Tetragonal CoCuIn2 from first principles

This crystal was built from CoCuAl2 (P4/mmm; itself made from NiAl by substitution) by replacing Al by In.

Method
PBE: plane-wave DFT (VASP), gave the structure
MACE-MPA-0: machine-learned potential, relaxed for itself
LDA (VWN): all-electron DFT (FLEUR), at the PBE geometry

Computing times, on virtual CPUs of a shared server
Method | k-points | One run
PBE (VASP) | 13×13×6 | not given
LDA (VWN) (FLEUR) | 13×13×6 | 8.9 min on 2 CPUs
MACE-MPA-0 | n/a | under 1 s on 1 CPU
One run is the wall time to compute the 4-atom cell from scratch, at fixed geometry with those k-points, plus any analysis of its bands, orbitals and charges, which differs between methods.

The density of states is a broadened average over interpolated bands, and can be 20% or more from the value at the Fermi level itself. The Fermi velocity is from interpolated bands, which at times puts it 10 to 20% too low. Bulk CoCuIn2 was computed with parallel spins. At its relaxed geometry under PBE, one antiparallel start ends about 55 meV per magnetic atom higher, and no other order was tried.

Structure
data_CoCuIn2
_symmetry_space_group_name_H-M 'P4/mmm'
_symmetry_Int_Tables_number 123
_cell_length_a 3.178
_cell_length_b 3.178
_cell_length_c 6.469
_cell_angle_alpha 90
_cell_angle_beta 90
_cell_angle_gamma 90
loop_
_atom_site_label
_atom_site_fract_x
_atom_site_fract_y
_atom_site_fract_z
In1 0.5 0.5 0.2611
Co1 0 0 0.5
Cu1 0 0 0

Properties
Property | PBE | MACE-MPA-0 | LDA (VWN)
Formation energy (eV/atom) | 0.131 | 0.118 | n/a
Spin moment per atom (μB) | 0.17 | n/a | 0.14
Volume per atom (Å³) | 16.33 | 16.10 | n/a
Bulk modulus (GPa) | n/a | 104 | n/a
Density of states at E_F (states/eV per atom) | 0.34 | n/a | 0.48
Mean Fermi velocity (10⁵ m/s) | 6.9 | n/a | 5.2

It has no band gap in PBE, and the states at the Fermi level are mainly Co d.

Stability
At 0 K, MACE-MPA-0 finds no imaginary vibration in a supercell of 16 atoms. In PBE it is unstable against its elements.